Relaxed structures from a DFT study of Ta on B's site in BN (P63/mmc)

They can include metastable forms and reference structures, such as a clean host or a free molecule. Learned potentials proposed many of the starting structures, and made any amorphous part.

A periodic cell (B47N48Ta, charge +2), relaxed in r2SCAN+rVV10:
96
Lattice="3.7508 -6.4965 6.5286 -7.5016 0 6.5286 -5.001 -8.662 0" pbc="T T T"
N -3.748 -3.584 1.503
B -2.497 -2.891 1.509
N -2.523 -1.461 1.492
B -3.711 -9.457 1.592
B -2.419 -7.219 1.599
N -2.5 -5.776 1.601
B -3.716 -4.995 1.573
B -1.236 -5.05 1.591
N -1.25 -3.611 1.564
B 0.004 -2.904 1.586
N 0 -1.446 1.592
B -1.284 -0.784 1.559
N -6.383 -8.01 1.707
N -3.622 -8.017 1.74
N -5.008 -5.63 1.727
Ta -5.011 -7.219 2.71
B -3.748 -12.274 4.887
N -2.499 -11.551 4.89
N -5.001 -11.549 4.912
B -7.514 -10.112 4.925
B -2.487 -10.116 4.916
N -8.752 -9.383 4.895
N -1.248 -9.384 4.885
B -8.767 -7.945 4.919
B -1.235 -7.946 4.907
N -5 -7.218 4.949
N 0.002 -7.218 4.866
B 0.004 -5.776 4.878
N -1.251 -5.052 4.904
N 1.25 -5.052 4.872
B -6.255 -3.593 4.917
B -3.752 -3.595 4.926
B -1.25 -3.609 4.906
N -5.001 -2.886 4.894
N -2.501 -2.887 4.903
B -5.006 -1.441 4.875
B -5 -10.119 4.972
N -6.252 -9.385 4.983
N -3.749 -9.386 4.98
N -7.504 -7.217 4.982
N -2.497 -7.218 4.977
B -7.514 -5.767 4.97
B -2.488 -5.768 4.968
N -3.749 -5.05 4.984
N -6.253 -5.05 4.983
B -6.291 -7.962 5.062
B -3.709 -7.963 5.058
B -5.002 -5.728 5.062
B -0.021 -7.221 8.049
B -3.837 -13.709 8.101
N -6.258 -12.271 8.133
N -3.759 -12.267 8.13
B -7.504 -11.553 8.143
B -5.022 -11.539 8.13
B -2.549 -11.481 8.112
N -9.976 -10.14 8.083
N -7.494 -10.111 8.135
N -5.006 -10.102 8.133
N -2.522 -10.068 8.064
B -8.731 -9.398 8.106
B -6.252 -9.384 8.143
B -3.772 -9.359 8.111
B -1.258 -9.365 8.058
N -8.711 -7.949 8.089
N -6.241 -7.941 8.132
N -3.76 -7.927 8.122
N -1.263 -7.934 8.075
B -7.475 -7.216 8.127
B -2.51 -7.212 8.119
N -7.5 -5.776 8.141
N -2.517 -5.776 8.134
N -0.045 -5.777 8.055
B -1.285 -5.048 8.107
N -6.251 -3.613 8.139
N -3.746 -3.62 8.146
B -4.989 -2.915 8.124
B -5.003 -7.209 8.158
N -5.009 -5.772 8.155
B -6.253 -5.053 8.157
B -3.759 -5.056 8.158
B -7.506 -14.437 11.391
N -8.752 -13.715 11.386
N -6.253 -13.715 11.417
B -8.749 -12.275 11.394
B -6.254 -12.272 11.409
N -7.5 -11.55 11.397
N -5 -11.55 11.433
B -7.496 -10.108 11.389
B -5.002 -10.103 11.402
N -6.25 -9.384 11.38
N -3.751 -9.382 11.404
B -6.248 -7.941 11.378
B -3.753 -7.937 11.384
N -5.001 -7.217 11.38
N -2.501 -7.218 11.392
B -5 -5.774 11.384

A periodic cell (B47N48Ta, atomic moments summing to 1.4 μB), relaxed in r2SCAN+rVV10:
96
Lattice="3.7508 -6.4965 6.5286 -7.5016 0 6.5286 -5.001 -8.662 0" pbc="T T T"
N -1.251 -3.612 1.534
B -2.501 -2.887 1.463
B -3.713 -9.426 1.621
B -2.447 -7.235 1.626
N -2.501 -5.777 1.62
B -1.251 -5.055 1.579
B -3.743 -5.009 1.598
B -0.002 -2.89 1.576
N -0.002 -1.446 1.615
B -1.285 -0.751 1.591
N -6.388 -8.013 1.775
N -3.614 -8.022 1.793
N -5.007 -5.618 1.787
Ta -5.006 -7.225 2.927
B -3.747 -12.275 4.896
N -4.999 -11.555 4.929
N -2.5 -11.552 4.883
B -7.503 -10.11 4.916
B -2.498 -10.111 4.911
N -8.75 -9.383 4.873
N -1.252 -9.382 4.863
B -8.758 -7.939 4.907
B -1.246 -7.939 4.893
N 0.002 -7.217 4.852
B 0.006 -5.775 4.88
N -1.243 -5.052 4.914
N 1.254 -5.054 4.871
B -6.256 -3.604 4.903
B -3.748 -3.607 4.914
B -1.248 -3.611 4.912
N -5 -2.889 4.874
N -2.498 -2.889 4.896
B -5 -1.444 4.853
B -5.001 -10.12 4.99
N -6.252 -9.396 5.002
N -3.751 -9.397 4.998
B -3.734 -7.951 5.046
B -6.269 -7.95 5.046
N -7.513 -7.211 4.993
N -2.491 -7.212 4.986
B -7.516 -5.766 4.977
B -5.002 -5.754 5.042
B -2.488 -5.768 4.977
N -6.264 -5.045 4.995
N -3.739 -5.047 4.997
N -5.001 -7.217 5.207
N -9.975 -10.141 8.049
N -2.522 -10.066 8.041
N 0.002 -10.08 7.979
B -1.257 -9.369 8.019
N 1.227 -7.956 7.975
N -1.264 -7.932 8.032
B -0.016 -7.218 8.012
N -0.045 -5.774 8.028
B -3.806 -13.723 8.146
N -6.257 -12.271 8.123
B -7.502 -11.554 8.124
B -5.007 -11.547 8.14
N -7.492 -10.114 8.116
N -5.005 -10.103 8.134
B -8.736 -9.397 8.078
B -6.25 -9.385 8.134
B -3.766 -9.363 8.101
N -8.709 -7.951 8.06
N -6.24 -7.942 8.142
N -3.76 -7.927 8.13
B -7.48 -7.22 8.108
B -2.509 -7.214 8.098
N -7.502 -5.776 8.127
N -2.517 -5.775 8.116
B -6.258 -5.052 8.143
B -3.759 -5.058 8.143
B -1.277 -5.05 8.086
N -6.253 -3.613 8.125
N -3.747 -3.621 8.125
B -4.993 -2.909 8.098
N -3.759 -12.266 8.176
B -2.52 -11.496 8.156
B -5.003 -7.21 8.157
N -5.01 -5.771 8.163
B -7.502 -14.437 11.382
N -8.749 -13.715 11.378
N -6.253 -13.713 11.398
B -8.752 -12.274 11.392
B -6.257 -12.27 11.402
N -7.504 -11.548 11.378
N -5.008 -11.544 11.43
B -7.504 -10.105 11.372
B -5.004 -10.101 11.389
N -6.253 -9.382 11.358
N -3.753 -9.381 11.386
B -6.25 -7.939 11.364
B -3.751 -7.937 11.369
N -5 -7.217 11.365
N -2.499 -7.219 11.368
B -4.996 -5.774 11.385

A periodic cell (B47N48Ta, charge -2), relaxed in r2SCAN+rVV10:
96
Lattice="3.7508 -6.4965 6.5286 -7.5016 0 6.5286 -5.001 -8.662 0" pbc="T T T"
N -3.627 -8.011 1.475
B -3.713 -9.404 1.617
B -2.466 -7.24 1.624
N -2.497 -5.773 1.628
B -3.753 -5.012 1.632
N 0.001 -1.45 1.62
B -1.285 -0.742 1.625
B -1.253 -5.057 1.681
N -1.248 -3.612 1.726
B 0.003 -2.885 1.676
N -3.747 -3.583 1.834
B -2.5 -2.888 1.811
N -2.52 -1.462 1.821
B -3.766 -12.262 4.807
N -2.527 -11.535 4.794
N 1.225 -5.038 4.793
N -5.019 -11.538 4.867
B -7.513 -10.098 4.938
B -5.009 -10.098 4.893
B -2.508 -10.113 4.864
N -8.757 -9.38 4.926
N -6.258 -9.378 4.926
N -3.759 -9.377 4.894
N -1.251 -9.386 4.907
B -8.756 -7.927 4.867
B -6.25 -7.936 4.907
B -3.75 -7.939 4.908
B -1.242 -7.945 4.922
N -7.492 -7.215 4.89
N -4.998 -7.217 4.918
N -2.498 -7.219 4.927
N 0.002 -7.218 4.91
B -7.494 -5.775 4.882
B -4.997 -5.778 4.922
B -2.499 -5.777 4.93
B 0.003 -5.766 4.873
N -6.243 -5.058 4.916
N -3.749 -5.055 4.941
N -1.259 -5.049 4.913
B -6.248 -3.616 4.908
B -3.753 -3.611 4.948
B -1.259 -3.605 4.912
N -4.999 -2.897 4.934
B -5.015 -1.447 4.891
N -2.507 -2.883 4.953
Ta -1.242 -13.721 6.728
N -2.641 -14.522 7.927
N -1.248 -12.103 7.92
B -3.789 -13.738 8.116
N -3.752 -12.27 8.108
B -2.5 -11.504 8.12
N -6.251 -12.273 8.187
B -7.495 -11.556 8.196
B -4.995 -11.555 8.172
N -7.488 -10.113 8.198
N -4.999 -10.106 8.195
B -8.735 -9.394 8.237
B -6.244 -9.387 8.197
B -3.759 -9.366 8.244
N -6.24 -7.943 8.192
N -3.757 -7.928 8.215
B -7.483 -7.221 8.222
B -5 -7.211 8.193
B -2.507 -7.212 8.243
N -7.498 -5.777 8.2
N -5.006 -5.773 8.163
N -2.513 -5.776 8.193
B -6.253 -5.052 8.193
B -3.755 -5.056 8.191
B -1.27 -5.055 8.235
N -6.247 -3.613 8.193
N -3.741 -3.619 8.175
B -4.987 -2.904 8.217
N -9.972 -10.137 8.252
N -2.519 -10.069 8.3
B -1.255 -9.371 8.323
N -8.711 -7.949 8.261
N -1.262 -7.933 8.294
B -0.012 -7.22 8.309
N -0.039 -5.779 8.279
N -8.754 -13.716 11.017
N -6.225 -13.699 11.322
B -6.236 -12.266 11.329
N -7.477 -11.538 11.32
B -3.748 -7.957 11.346
N -2.5 -7.252 11.333
N -4.999 -7.247 11.326
B -7.518 -14.428 11.434
B -8.751 -12.292 11.395
N -4.984 -11.547 11.378
B -7.494 -10.117 11.396
B -4.997 -10.109 11.401
N -6.246 -9.388 11.418
N -3.745 -9.401 11.402
B -6.238 -7.943 11.4
B -4.983 -5.766 11.387

A periodic cell (B47N48Ta, charge -4), relaxed in r2SCAN+rVV10:
96
Lattice="3.7508 -6.4965 6.5286 -7.5016 0 6.5286 -5.001 -8.662 0" pbc="T T T"
B -3.716 -9.412 1.541
N -3.752 -3.572 1.533
B -1.263 -0.582 1.538
N -3.669 -8.02 1.635
B -2.507 -7.251 1.586
N -2.518 -5.779 1.606
N -5.03 -5.664 1.552
B -1.276 -5.052 1.61
B -3.789 -5.03 1.56
N -1.26 -3.605 1.616
B -0.011 -2.863 1.607
B -2.508 -2.846 1.607
N 0.007 -1.437 1.551
N -2.511 -1.427 1.655
Ta -5.309 -7.367 2.738
B -4.997 -5.813 4.574
B -3.77 -7.928 4.67
N -3.748 -9.401 4.837
N -1.245 -9.376 4.836
B -6.272 -7.966 4.758
N -2.481 -7.206 4.779
B -2.485 -5.767 4.81
N -6.264 -5.042 4.805
N -3.728 -5.048 4.756
B -6.251 -3.617 4.833
B -3.743 -3.624 4.838
N -4.996 -2.883 4.841
N -4.994 -11.557 4.941
B -5.004 -10.117 4.947
B -2.505 -10.109 4.875
N -8.748 -9.379 4.941
B -1.24 -7.921 4.855
B -7.505 -5.769 4.913
N -1.234 -5.048 4.894
B -1.24 -3.611 4.925
N -2.497 -2.899 4.927
B -4.998 -1.436 4.919
B -3.742 -12.29 5.009
N -2.492 -11.548 4.98
B -7.49 -10.114 4.972
N -6.254 -9.428 5.047
B -8.752 -7.921 4.962
N -7.531 -7.197 5
N -5.019 -7.235 4.98
N 0.014 -7.209 4.962
B 0.03 -5.756 4.996
N 1.251 -5.041 5.108
B 2.497 -5.778 5.657
N -2.617 -14.509 7.22
N -3.741 -12.259 8.029
B -2.503 -11.5 8.009
N -2.523 -10.05 8.021
B -3.624 -13.782 8.066
B -4.975 -11.565 8.114
N -9.969 -10.153 8.062
N -7.491 -10.124 8.139
N -5.001 -10.105 8.126
B -8.739 -9.403 8.088
B -6.246 -9.392 8.121
B -3.764 -9.361 8.088
B -1.259 -9.361 8.076
N -8.731 -7.958 8.064
N -6.253 -7.945 8.129
N -3.768 -7.922 8.135
B -7.502 -7.227 8.092
B -5.013 -7.212 8.136
N -7.514 -5.778 8.133
B -4.992 -2.914 8.13
N -6.243 -12.28 8.178
B -7.487 -11.569 8.163
N -1.266 -7.926 8.151
B -2.509 -7.214 8.16
B 0 -7.207 8.178
N -5.012 -5.774 8.156
N -2.5 -5.777 8.2
N 0.008 -5.777 8.201
B -6.266 -5.053 8.156
B -3.75 -5.068 8.181
B -1.221 -5.069 8.201
N -6.256 -3.614 8.159
N -3.742 -3.631 8.166
N -7.496 -11.539 11.429
N -5.004 -11.533 11.441
B -7.499 -10.097 11.392
B -4.996 -10.093 11.409
N -6.246 -9.375 11.391
N -3.746 -9.377 11.402
N -6.256 -13.7 11.481
B -6.251 -12.261 11.457
B -6.222 -7.924 11.507
B -3.759 -7.927 11.52
N -2.495 -7.211 11.525
B -7.516 -14.415 11.585
B -8.744 -12.287 11.565
N -4.99 -7.231 11.63
N -8.733 -13.699 11.696

A periodic cell (B47N48Ta, charge -4, atomic moments summing to 1.2 μB), relaxed in r2SCAN+rVV10:
96
Lattice="3.7508 -6.4965 6.5286 -7.5016 0 6.5286 -5.001 -8.662 0" pbc="T T T"
B -3.783 -5.025 1.466
N 0.014 -1.443 1.519
B -1.247 -0.589 1.509
B -3.724 -9.408 1.627
N -2.514 -5.778 1.594
B -1.275 -5.053 1.628
N -3.749 -3.572 1.636
N -1.254 -3.605 1.627
B -0.005 -2.865 1.592
B -2.513 -7.243 1.665
B -2.499 -2.849 1.662
N -2.506 -1.422 1.671
N -3.678 -8.015 1.833
Ta -5.428 -7.114 2.483
B -5.025 -5.775 4.375
B -6.27 -7.943 4.724
N -3.737 -5.047 4.74
B -3.746 -7.951 4.813
N -4.987 -7.245 4.779
N -2.488 -7.216 4.827
B -2.506 -5.759 4.819
B -3.742 -3.63 4.845
B -3.743 -12.294 4.944
N -4.995 -11.553 4.89
N -2.493 -11.557 4.919
B -7.49 -10.11 4.925
B -5.004 -10.112 4.892
B -2.493 -10.122 4.884
N -8.744 -9.379 4.938
N -6.249 -9.402 4.931
N -3.739 -9.402 4.88
N -1.241 -9.384 4.873
B -1.24 -7.932 4.884
N -1.244 -5.05 4.89
N -6.26 -5.043 4.902
B -6.25 -3.626 4.907
B -1.242 -3.61 4.899
N -4.994 -2.884 4.863
N -2.494 -2.892 4.926
B -4.997 -1.442 4.929
B -8.743 -7.924 4.972
N -7.513 -7.2 5.012
N 0.009 -7.215 4.955
B -7.491 -5.758 4.984
B 0.022 -5.758 4.968
N 1.248 -5.047 5.04
B 2.493 -5.786 5.584
N -2.647 -14.526 7.15
N -1.242 -12.114 7.59
B -2.476 -11.49 7.872
B -3.68 -13.816 7.983
N -3.706 -12.281 7.999
B -4.957 -11.577 8.143
N -9.97 -10.147 8.109
N -2.516 -10.054 8.098
B -8.741 -9.401 8.134
N -8.736 -7.958 8.123
B -7.503 -7.227 8.143
N -0.024 -5.792 8.132
B -4.99 -2.913 8.145
N -6.231 -12.282 8.185
B -7.482 -11.57 8.177
N -7.488 -10.125 8.162
N -4.993 -10.118 8.177
B -6.243 -9.4 8.168
B -3.757 -9.369 8.172
B -1.255 -9.366 8.166
N -6.251 -7.953 8.171
N -3.767 -7.928 8.216
N -1.268 -7.932 8.224
B -5.013 -7.215 8.201
B -2.51 -7.217 8.224
B -0.005 -7.217 8.189
N -7.513 -5.782 8.177
N -5.013 -5.777 8.196
N -2.509 -5.78 8.224
B -6.265 -5.055 8.183
B -3.755 -5.069 8.204
B -1.236 -5.074 8.184
N -6.251 -3.616 8.167
N -3.736 -3.63 8.171
N -7.493 -11.547 11.414
B -7.493 -10.109 11.405
N -6.247 -9.382 11.406
N -6.248 -13.707 11.495
B -6.248 -12.266 11.479
N -5.003 -11.538 11.504
B -4.994 -10.099 11.459
N -3.746 -9.383 11.464
B -6.225 -7.93 11.492
B -3.758 -7.934 11.527
N -2.492 -7.216 11.525
B -7.515 -14.422 11.556
N -8.739 -13.718 11.624
B -8.741 -12.298 11.554
N -4.992 -7.236 11.579

A periodic cell (B47N48Ta, charge -3, atomic moments summing to 0.6 μB), relaxed in r2SCAN+rVV10:
96
Lattice="3.7508 -6.4965 6.5286 -7.5016 0 6.5286 -5.001 -8.662 0" pbc="T T T"
N 0.011 -1.446 1.491
B -1.258 -0.583 1.482
B -3.719 -9.424 1.557
B -1.273 -5.052 1.633
B -3.782 -5.031 1.644
N -3.755 -3.577 1.561
N -1.26 -3.608 1.597
B -0.009 -2.869 1.57
B -2.505 -2.847 1.584
N -2.512 -1.427 1.593
N -3.678 -8.028 1.742
B -2.509 -7.249 1.668
N -2.519 -5.782 1.672
N -5.038 -5.663 1.697
Ta -5.418 -7.461 2.651
B -3.74 -7.947 4.842
N -2.489 -7.214 4.844
B -5 -5.775 4.777
B -2.489 -5.769 4.829
N -3.742 -5.048 4.8
B -6.253 -3.603 4.841
B -3.748 -3.609 4.829
N -4.997 -2.881 4.838
N -4.998 -11.556 4.905
B -7.497 -10.11 4.929
B -2.494 -10.117 4.907
N -8.746 -9.377 4.912
N -3.745 -9.396 4.912
N -1.244 -9.379 4.862
B -6.273 -7.957 4.856
B -8.753 -7.926 4.94
B -1.233 -7.931 4.877
N -4.993 -7.221 4.926
N 0.011 -7.212 4.939
B -7.509 -5.764 4.934
N -1.244 -5.05 4.863
N -6.257 -5.043 4.866
B -1.244 -3.611 4.881
N -2.5 -2.891 4.879
B -5.002 -1.431 4.895
B -3.744 -12.294 4.983
N -2.492 -11.551 4.968
B -5.001 -10.123 4.952
N -6.248 -9.411 5.012
N -7.516 -7.198 5
B 0.027 -5.758 4.962
N 1.247 -5.044 5.065
B 2.502 -5.776 5.607
N -2.606 -14.499 7.166
B -3.629 -13.782 8.013
N -3.743 -12.253 7.988
B -2.514 -11.498 8.046
N -2.518 -10.05 8.042
N -6.241 -12.276 8.139
B -7.483 -11.565 8.15
B -4.976 -11.561 8.084
N -9.965 -10.149 8.072
N -7.487 -10.119 8.143
N -4.998 -10.101 8.127
B -8.736 -9.402 8.113
B -6.242 -9.389 8.144
B -3.761 -9.359 8.1
B -1.256 -9.358 8.09
N -8.735 -7.958 8.115
N -3.765 -7.92 8.145
N -1.266 -7.925 8.137
B -7.503 -7.223 8.138
B -0.001 -7.207 8.132
N 0.005 -5.778 8.137
N -6.253 -3.614 8.146
B -4.989 -2.913 8.123
N -6.252 -7.943 8.155
B -5.011 -7.209 8.168
B -2.506 -7.209 8.156
N -7.511 -5.777 8.161
N -5.008 -5.771 8.17
N -2.498 -5.773 8.178
B -6.262 -5.051 8.173
B -3.746 -5.063 8.179
B -1.219 -5.066 8.157
N -3.738 -3.626 8.154
B -6.25 -12.264 11.435
N -7.494 -11.541 11.411
N -5.002 -11.536 11.428
B -7.493 -10.101 11.387
B -4.996 -10.094 11.389
N -6.245 -9.377 11.373
N -3.746 -9.378 11.376
B -7.514 -14.416 11.541
N -6.247 -13.704 11.453
B -8.741 -12.289 11.531
B -6.221 -7.925 11.479
B -3.762 -7.924 11.488
N -2.494 -7.21 11.491
N -4.991 -7.228 11.588
N -8.73 -13.7 11.654

A periodic cell (B47N48Ta, charge -3, atomic moments summing to 1.9 μB), relaxed in r2SCAN+rVV10:
96
Lattice="3.7508 -6.4965 6.5286 -7.5016 0 6.5286 -5.001 -8.662 0" pbc="T T T"
B -3.766 -5.022 1.479
N 0.009 -1.44 1.505
B -1.251 -0.622 1.458
B -3.729 -9.4 1.624
N -2.512 -5.779 1.609
B -1.27 -5.052 1.633
N -3.744 -3.573 1.616
N -1.252 -3.602 1.62
B -0.002 -2.866 1.585
B -2.498 -2.85 1.65
B -2.523 -7.247 1.677
N -2.5 -1.423 1.65
N -3.704 -8.006 1.842
Ta -5.472 -7.141 2.481
B -4.997 -5.768 4.63
B -6.282 -7.945 4.714
B -3.74 -7.95 4.807
N -4.99 -7.236 4.762
B -2.49 -5.769 4.845
N -3.729 -5.044 4.808
N -4.995 -11.553 4.884
N -2.492 -11.554 4.922
B -7.494 -10.107 4.908
B -5.002 -10.112 4.875
B -2.495 -10.119 4.877
N -8.747 -9.381 4.929
N -6.25 -9.403 4.893
N -3.741 -9.393 4.866
N -1.242 -9.384 4.865
B -1.235 -7.936 4.89
N -2.489 -7.219 4.85
N -1.241 -5.052 4.887
N -6.259 -5.046 4.886
B -6.252 -3.613 4.889
B -3.742 -3.612 4.864
B -1.241 -3.611 4.89
N -4.996 -2.886 4.875
N -2.493 -2.89 4.907
B -5 -1.438 4.93
B -3.743 -12.292 4.954
B -8.751 -7.928 4.974
N -7.517 -7.205 5.016
N 0.01 -7.218 4.962
B -7.503 -5.771 4.969
B 0.025 -5.763 4.978
N 1.246 -5.045 5.064
B 2.5 -5.783 5.58
N -2.607 -14.518 7.169
N -1.244 -12.13 7.705
B -2.487 -11.489 7.891
B -3.686 -13.828 7.985
N -3.704 -12.291 8.013
B -4.959 -11.578 8.146
N -9.975 -10.137 8.109
N -2.516 -10.056 8.088
B -8.74 -9.4 8.136
B -1.254 -9.365 8.144
N -8.743 -7.955 8.132
B -7.507 -7.225 8.145
N -0.023 -5.797 8.122
B -4.989 -2.904 8.14
N -6.228 -12.284 8.181
B -7.48 -11.567 8.175
N -7.485 -10.122 8.16
N -4.99 -10.12 8.169
B -6.24 -9.397 8.166
B -3.756 -9.367 8.162
N -6.253 -7.949 8.17
N -3.768 -7.928 8.203
N -1.268 -7.934 8.203
B -5.013 -7.212 8.196
B -2.51 -7.216 8.21
B -0.007 -7.221 8.167
N -7.51 -5.778 8.179
N -5.012 -5.774 8.189
N -2.509 -5.779 8.212
B -3.753 -5.063 8.199
B -1.236 -5.076 8.176
B -6.262 -5.05 8.185
N -6.25 -3.611 8.161
N -3.737 -3.624 8.168
N -7.493 -11.548 11.403
B -7.493 -10.109 11.393
B -4.996 -10.103 11.432
N -6.245 -9.385 11.398
N -3.747 -9.384 11.434
N -6.249 -13.709 11.489
B -8.742 -12.294 11.531
B -6.249 -12.27 11.461
N -5.001 -11.543 11.472
B -6.225 -7.933 11.493
B -3.759 -7.933 11.519
N -2.494 -7.217 11.525
B -7.514 -14.423 11.555
N -8.735 -13.71 11.639
N -4.993 -7.237 11.592

A periodic cell (B47N48Ta, charge -1, atomic moments summing to 0.7 μB), relaxed in r2SCAN+rVV10:
96
Lattice="3.7508 -6.4965 6.5286 -7.5016 0 6.5286 -5.001 -8.662 0" pbc="T T T"
N -3.645 -8.001 1.477
B -3.717 -9.4 1.616
B -2.471 -7.24 1.632
N -2.496 -5.773 1.643
N 0.001 -1.449 1.621
B -1.284 -0.754 1.636
B -1.25 -5.056 1.689
B -3.739 -5.007 1.656
N -1.246 -3.611 1.737
B 0.003 -2.887 1.674
N -3.743 -3.584 1.847
B -2.498 -2.888 1.824
N -2.518 -1.463 1.833
N -2.52 -11.538 4.743
N 1.231 -5.043 4.748
B -3.767 -12.262 4.772
B -2.505 -10.103 4.847
N -5.011 -11.543 4.869
B -5.006 -10.1 4.9
N -8.753 -9.383 4.95
N -6.253 -9.382 4.936
N -3.753 -9.382 4.899
N -1.249 -9.387 4.891
B -8.754 -7.932 4.893
B -6.248 -7.938 4.917
B -3.75 -7.94 4.914
B -1.246 -7.943 4.913
N -7.492 -7.217 4.9
N -4.997 -7.219 4.927
N -2.497 -7.22 4.93
N 0.003 -7.219 4.895
B -7.493 -5.777 4.886
B -4.996 -5.779 4.928
B -2.5 -5.777 4.936
B -0.004 -5.773 4.859
N -6.243 -5.057 4.917
N -3.747 -5.056 4.948
N -1.253 -5.052 4.916
B -6.246 -3.615 4.911
B -1.256 -3.607 4.918
N -4.998 -2.895 4.943
B -5.01 -1.446 4.919
B -7.508 -10.101 4.952
B -3.752 -3.612 4.954
N -2.502 -2.886 4.962
Ta -1.272 -13.7 6.78
N -2.635 -14.531 7.927
N -1.236 -12.108 7.948
B -3.788 -13.74 8.127
N -3.746 -12.274 8.117
B -2.498 -11.505 8.138
N -6.25 -12.273 8.183
B -7.495 -11.554 8.181
B -4.994 -11.554 8.173
N -9.978 -10.134 8.245
N -7.491 -10.112 8.195
N -4.998 -10.106 8.195
B -8.739 -9.391 8.231
B -6.246 -9.387 8.194
B -3.759 -9.367 8.243
N -6.241 -7.943 8.193
N -3.757 -7.929 8.218
B -7.485 -7.222 8.22
B -5.001 -7.213 8.184
B -2.506 -7.213 8.247
N -7.498 -5.777 8.198
N -5.006 -5.774 8.154
N -2.513 -5.776 8.194
B -6.253 -5.053 8.175
B -3.754 -5.057 8.172
B -1.27 -5.055 8.233
N -6.248 -3.613 8.18
N -3.743 -3.618 8.164
B -4.989 -2.901 8.197
N -2.517 -10.073 8.296
B -1.253 -9.372 8.329
N -8.717 -7.947 8.264
N -1.26 -7.934 8.306
B -0.011 -7.22 8.319
N -0.037 -5.778 8.28
N -8.756 -13.715 11.044
B -8.758 -12.265 11.241
B -5.01 -5.773 11.245
B -6.233 -12.275 11.334
N -7.488 -11.545 11.298
N -4.998 -7.232 11.312
N -6.227 -13.702 11.362
N -4.988 -11.547 11.377
B -7.496 -10.112 11.386
B -4.996 -10.109 11.397
N -6.248 -9.387 11.417
N -3.747 -9.395 11.401
B -3.739 -7.953 11.356
B -6.244 -7.943 11.393
N -2.5 -7.245 11.382
B -7.517 -14.425 11.521

A periodic cell (B47N48Ta, charge +1, atomic moments summing to 0.7 μB), relaxed in r2SCAN+rVV10:
96
Lattice="3.7508 -6.4965 6.5286 -7.5016 0 6.5286 -5.001 -8.662 0" pbc="T T T"
N -1.254 -3.614 1.542
B -2.501 -2.886 1.475
N -2.516 -1.457 1.468
B -3.712 -9.451 1.627
B -2.454 -7.234 1.601
N -2.51 -5.779 1.585
B -1.252 -5.056 1.574
B -3.741 -5.005 1.553
B -0.002 -2.9 1.588
N -0.002 -1.452 1.626
B -1.279 -0.756 1.587
N -6.355 -8.001 1.726
N -5.02 -5.62 1.729
N -3.632 -8.034 1.775
Ta -4.998 -7.184 2.828
N 0.001 -7.218 4.849
B -3.749 -12.275 4.89
N -5.001 -11.552 4.922
N -2.5 -11.551 4.881
B -7.508 -10.109 4.913
B -2.493 -10.114 4.91
N -8.752 -9.383 4.873
N -1.251 -9.384 4.863
B -8.763 -7.942 4.899
B -1.238 -7.945 4.892
B 0.003 -5.776 4.873
N -1.251 -5.053 4.908
N 1.25 -5.054 4.865
B -6.255 -3.597 4.929
B -3.751 -3.598 4.935
B -1.25 -3.61 4.91
N -5.001 -2.888 4.898
N -2.501 -2.888 4.9
B -5.004 -1.441 4.864
B -5.002 -10.119 4.982
N -6.252 -9.391 4.987
N -3.749 -9.389 4.998
B -6.278 -7.955 5.033
N -7.508 -7.214 4.977
N -2.495 -7.217 4.987
B -7.516 -5.77 4.983
B -2.489 -5.77 4.987
N -6.253 -5.05 5.028
N -3.749 -5.051 5.025
B -3.716 -7.959 5.098
N -4.996 -7.215 5.098
B -5.001 -5.733 5.147
N -2.525 -10.059 8.036
N 0.002 -10.08 7.982
B -1.257 -9.364 8.021
N -1.258 -7.93 8.047
B -0.01 -7.216 8.027
N -0.032 -5.772 8.041
B -3.797 -13.718 8.116
N -6.255 -12.271 8.13
N -3.757 -12.263 8.143
B -7.501 -11.555 8.137
B -5.012 -11.543 8.132
B -2.538 -11.48 8.111
N -9.975 -10.149 8.074
N -7.495 -10.114 8.129
N -5.005 -10.1 8.131
B -8.737 -9.4 8.096
B -6.252 -9.385 8.14
B -3.771 -9.356 8.102
N -8.721 -7.952 8.077
N -6.245 -7.941 8.142
N -3.76 -7.922 8.128
B -7.486 -7.221 8.12
B -2.505 -7.212 8.11
N -7.506 -5.778 8.134
N -2.512 -5.775 8.127
B -1.271 -5.05 8.098
N -6.254 -3.617 8.137
N -3.745 -3.624 8.14
B -4.99 -2.918 8.117
B -5.006 -7.211 8.162
N -5.01 -5.772 8.157
B -6.259 -5.055 8.154
B -3.755 -5.059 8.156
B -7.506 -14.437 11.381
N -8.752 -13.716 11.377
N -6.253 -13.715 11.397
B -8.751 -12.275 11.386
B -6.255 -12.272 11.397
N -7.502 -11.55 11.377
N -5.002 -11.549 11.428
B -7.499 -10.108 11.37
B -5.003 -10.104 11.394
N -6.251 -9.384 11.36
N -3.751 -9.384 11.398
B -6.248 -7.941 11.363
B -3.752 -7.938 11.375
N -5.001 -7.218 11.366
N -2.5 -7.219 11.377
B -5 -5.775 11.381
